Relaxed structures: Mg2Zn4S3Se3

In Mg2Zn4S3Se3, every Zn atom was replaced by Cu, Cd or Hg. Each began in the structure of Mg2Zn4S3Se3, and the atoms and the lattice relaxed within its symmetry.

Mg2Zn4S3Se3 (P3m1), relaxed in BLYP (SIESTA):
{"group": "P3m1", "cell": {"a": 4.091, "c": 20.123}, "sites": [["Mg", "1a", 0, 0, 0.8287], ["Mg", "1b", "1/3", "2/3", 0.0091], ["S", "1b", "1/3", "2/3", 0.1338], ["S", "1b", "1/3", "2/3", 0.6176], ["S", "1c", "2/3", "1/3", 0.4606], ["Se", "1a", 0, 0, 0.2971], ["Se", "1a", 0, 0, 0.9592], ["Se", "1c", "2/3", "1/3", 0.7801], ["Zn", "1a", 0, 0, 0.1712], ["Zn", "1b", "1/3", "2/3", 0.4975], ["Zn", "1c", "2/3", "1/3", 0.341], ["Zn", "1c", "2/3", "1/3", 0.6541]]}

Mg2Cu4S3Se3 (P3m1), relaxed in PBEsol (GPAW):
{"group": "P3m1", "cell": {"a": 3.828, "c": 19.026}, "sites": [["Cu", "1a", 0, 0, 0.1743], ["Cu", "1b", "1/3", "2/3", 0.4915], ["Cu", "1c", "2/3", "1/3", 0.344], ["Cu", "1c", "2/3", "1/3", 0.6421], ["Mg", "1a", 0, 0, 0.8281], ["Mg", "1b", "1/3", "2/3", 0.0218], ["S", "1b", "1/3", "2/3", 0.1501], ["S", "1b", "1/3", "2/3", 0.6095], ["S", "1c", "2/3", "1/3", 0.4595], ["Se", "1a", 0, 0, 0.3009], ["Se", "1a", 0, 0, 0.9613], ["Se", "1c", "2/3", "1/3", 0.767]]}

Mg2Cu4S3Se3 (P3m1), relaxed in BLYP (SIESTA):
{"group": "P3m1", "cell": {"a": 4.006, "c": 19.582}, "sites": [["Cu", "1a", 0, 0, 0.1701], ["Cu", "1b", "1/3", "2/3", 0.4944], ["Cu", "1c", "2/3", "1/3", 0.3446], ["Cu", "1c", "2/3", "1/3", 0.6458], ["Mg", "1a", 0, 0, 0.8275], ["Mg", "1b", "1/3", "2/3", 0.0158], ["S", "1b", "1/3", "2/3", 0.1437], ["S", "1b", "1/3", "2/3", 0.6129], ["S", "1c", "2/3", "1/3", 0.4604], ["Se", "1a", 0, 0, 0.3001], ["Se", "1a", 0, 0, 0.961], ["Se", "1c", "2/3", "1/3", 0.7738]]}

Mg2Cd4S3Se3 (P3m1), relaxed in r2SCAN (VASP):
{"group": "P3m1", "cell": {"a": 4.208, "c": 20.561}, "sites": [["Cd", "1a", 0, 0, 0.16], ["Cd", "1b", "1/3", "2/3", 0.501], ["Cd", "1c", "2/3", "1/3", 0.3375], ["Cd", "1c", "2/3", "1/3", 0.6649], ["Mg", "1a", 0, 0, 0.8348], ["Mg", "1b", "1/3", "2/3", 0.0015], ["S", "1b", "1/3", "2/3", 0.1203], ["S", "1b", "1/3", "2/3", 0.6251], ["S", "1c", "2/3", "1/3", 0.4613], ["Se", "1a", 0, 0, 0.2892], ["Se", "1a", 0, 0, 0.96], ["Se", "1c", "2/3", "1/3", 0.7944]]}

Mg2Cd4S3Se3 (P3m1), relaxed in PBEsol (GPAW):
{"group": "P3m1", "cell": {"a": 4.173, "c": 20.397}, "sites": [["Cd", "1a", 0, 0, 0.1615], ["Cd", "1b", "1/3", "2/3", 0.5003], ["Cd", "1c", "2/3", "1/3", 0.3381], ["Cd", "1c", "2/3", "1/3", 0.663], ["Mg", "1a", 0, 0, 0.8339], ["Mg", "1b", "1/3", "2/3", 0.0028], ["S", "1b", "1/3", "2/3", 0.1227], ["S", "1b", "1/3", "2/3", 0.6241], ["S", "1c", "2/3", "1/3", 0.4614], ["Se", "1a", 0, 0, 0.2903], ["Se", "1a", 0, 0, 0.96], ["Se", "1c", "2/3", "1/3", 0.792]]}

Mg2Cd4S3Se3 (P3m1), relaxed in BLYP (SIESTA):
{"group": "P3m1", "cell": {"a": 4.318, "c": 21.135}, "sites": [["Cd", "1a", 0, 0, 0.16], ["Cd", "1b", "1/3", "2/3", 0.5013], ["Cd", "1c", "2/3", "1/3", 0.3372], ["Cd", "1c", "2/3", "1/3", 0.6655], ["Mg", "1a", 0, 0, 0.8351], ["Mg", "1b", "1/3", "2/3", 0.0011], ["S", "1b", "1/3", "2/3", 0.1195], ["S", "1b", "1/3", "2/3", 0.6253], ["S", "1c", "2/3", "1/3", 0.461], ["Se", "1a", 0, 0, 0.2891], ["Se", "1a", 0, 0, 0.9598], ["Se", "1c", "2/3", "1/3", 0.7951]]}

Mg2Hg4S3Se3 (P3m1), relaxed in PBEsol (GPAW):
{"group": "P3m1", "cell": {"a": 4.212, "c": 20.575}, "sites": [["Hg", "1a", 0, 0, 0.1593], ["Hg", "1b", "1/3", "2/3", 0.5011], ["Hg", "1c", "2/3", "1/3", 0.3378], ["Hg", "1c", "2/3", "1/3", 0.6656], ["Mg", "1a", 0, 0, 0.8347], ["Mg", "1b", "1/3", "2/3", 0.001], ["S", "1b", "1/3", "2/3", 0.1203], ["S", "1b", "1/3", "2/3", 0.6254], ["S", "1c", "2/3", "1/3", 0.4611], ["Se", "1a", 0, 0, 0.2886], ["Se", "1a", 0, 0, 0.9599], ["Se", "1c", "2/3", "1/3", 0.7951]]}

Mg2Hg4S3Se3 (P3m1), relaxed in BLYP (SIESTA):
{"group": "P3m1", "cell": {"a": 4.35, "c": 21.327}, "sites": [["Hg", "1a", 0, 0, 0.1575], ["Hg", "1b", "1/3", "2/3", 0.5021], ["Hg", "1c", "2/3", "1/3", 0.3375], ["Hg", "1c", "2/3", "1/3", 0.6682], ["Mg", "1a", 0, 0, 0.8361], ["Mg", "1b", "1/3", "2/3", 0.9997], ["S", "1b", "1/3", "2/3", 0.1173], ["S", "1b", "1/3", "2/3", 0.6264], ["S", "1c", "2/3", "1/3", 0.4607], ["Se", "1a", 0, 0, 0.287], ["Se", "1a", 0, 0, 0.9598], ["Se", "1c", "2/3", "1/3", 0.7978]]}

Mg2Cd4S3Se3 (P3m1), held on the lattice of Mg2Zn4S3Se3, relaxed in r2SCAN (VASP):
{"group": "P3m1", "cell": {"a": 3.959, "c": 19.589}, "sites": [["Cd", "1a", 0, 0, 0.159], ["Cd", "1b", "1/3", "2/3", 0.5025], ["Cd", "1c", "2/3", "1/3", 0.3388], ["Cd", "1c", "2/3", "1/3", 0.6674], ["Mg", "1a", 0, 0, 0.8355], ["Mg", "1b", "1/3", "2/3", 0.9998], ["S", "1b", "1/3", "2/3", 0.1177], ["S", "1b", "1/3", "2/3", 0.6261], ["S", "1c", "2/3", "1/3", 0.4616], ["Se", "1a", 0, 0, 0.2869], ["Se", "1a", 0, 0, 0.9589], ["Se", "1c", "2/3", "1/3", 0.7957]]}

Mg2Cd4S3Se3 (P3m1), held on the lattice of Mg2Zn4S3Se3, relaxed in PBEsol (GPAW):
{"group": "P3m1", "cell": {"a": 3.935, "c": 19.555}, "sites": [["Cd", "1a", 0, 0, 0.1604], ["Cd", "1b", "1/3", "2/3", 0.5019], ["Cd", "1c", "2/3", "1/3", 0.3394], ["Cd", "1c", "2/3", "1/3", 0.6655], ["Mg", "1a", 0, 0, 0.835], ["Mg", "1b", "1/3", "2/3", 0.0016], ["S", "1b", "1/3", "2/3", 0.12], ["S", "1b", "1/3", "2/3", 0.6248], ["S", "1c", "2/3", "1/3", 0.4615], ["Se", "1a", 0, 0, 0.2878], ["Se", "1a", 0, 0, 0.9588], ["Se", "1c", "2/3", "1/3", 0.7932]]}

Mg2Cd4S3Se3 (P3m1), held on the lattice of Mg2Zn4S3Se3, relaxed in BLYP (SIESTA):
{"group": "P3m1", "cell": {"a": 4.091, "c": 20.127}, "sites": [["Cd", "1a", 0, 0, 0.1587], ["Cd", "1b", "1/3", "2/3", 0.5022], ["Cd", "1c", "2/3", "1/3", 0.3382], ["Cd", "1c", "2/3", "1/3", 0.6669], ["Mg", "1a", 0, 0, 0.8354], ["Mg", "1b", "1/3", "2/3", 0.9999], ["S", "1b", "1/3", "2/3", 0.1182], ["S", "1b", "1/3", "2/3", 0.6262], ["S", "1c", "2/3", "1/3", 0.4616], ["Se", "1a", 0, 0, 0.2874], ["Se", "1a", 0, 0, 0.9593], ["Se", "1c", "2/3", "1/3", 0.7961]]}
